Relaxed structures from a DFT study of InGaZnO4 (R3m) with Tl on 25% of the Ga sites (3.1×10²¹ cm⁻³); crystal with Ga and Zn in separate layers, periodic array of neutral dopants, at the undoped r2SCAN lattice

They can include metastable forms, forms that only their symmetry keeps from distorting, and reference structures, such as a clean host or a free molecule. Many lattices were held, and may come from another functional.

A doped cell (Ga3In4TlZn4O16), relaxed in r2SCAN on the undoped crystal's lattice:
{"group": "R3m", "cell": {"a": 6.621, "c": 25.765}, "sites": [["Ga", "9b", 0.0033, 0.5017, 0.0682], ["In", "3a", 0, 0, 0.2825], ["In", "9b", 0.0026, 0.5013, 0.284], ["O", "3a", 0, 0, 0.1549], ["O", "3a", 0, 0, 0.4027], ["O", "3a", 0, 0, 0.5772], ["O", "3a", 0, 0, 0.9883], ["O", "9b", 0.0026, 0.5013, 0.577], ["O", "9b", 0.0046, 0.5023, 0.9921], ["O", "9b", 0.005, 0.5025, 0.146], ["O", "9b", 0.0329, 0.5164, 0.4035], ["Tl", "3a", 0, 0, 0.0711], ["Zn", "3a", 0, 0, 0.5013], ["Zn", "9b", 0.0105, 0.5053, 0.5016]]}
